Relaxed structures: Cu3VSe4

In Cu3VSe4, one Cu atom in 12 was replaced by Co or Pb. All runs used one cell of 32 atoms, in which the atoms and the lattice relaxed.

Co substituting for Cu in Cu3VSe4 (P-43m), 1 in 12, spin-polarized, relaxed in PBEsol (GPAW):
{"group": "I-42m", "cell": {"a": 11.024, "c": 10.996}, "sites": [["Co", "2a", 0, 0, 0], ["Cu", "2b", 0, 0, 0.5], ["Cu", "4c", 0, 0.5, 0], ["Cu", "16j", 0.0001, 0.2496, 0.752], ["Se", "8i", 0.1213, 0.1213, 0.1211], ["Se", "8i", 0.1234, 0.1234, 0.6271], ["Se", "16j", 0.1228, 0.3755, 0.373], ["V", "4d", 0, 0.5, 0.25], ["V", "4e", 0, 0, 0.2494]]}

Pb substituting for Cu in Cu3VSe4 (P-43m), 1 in 12, spin-polarized, relaxed in PBEsol (GPAW):
{"group": "I-42m", "cell": {"a": 10.985, "c": 11.998}, "sites": [["Cu", "2b", 0, 0, 0.5], ["Cu", "4c", 0, 0.5, 0], ["Cu", "16j", 0.0095, 0.2542, 0.7333], ["Pb", "2a", 0, 0, 0], ["Se", "8i", 0.1246, 0.1246, 0.1685], ["Se", "8i", 0.1271, 0.1271, 0.6138], ["Se", "16j", 0.116, 0.3758, 0.8702], ["V", "4d", 0, 0.5, 0.25], ["V", "4e", 0, 0, 0.2801]]}
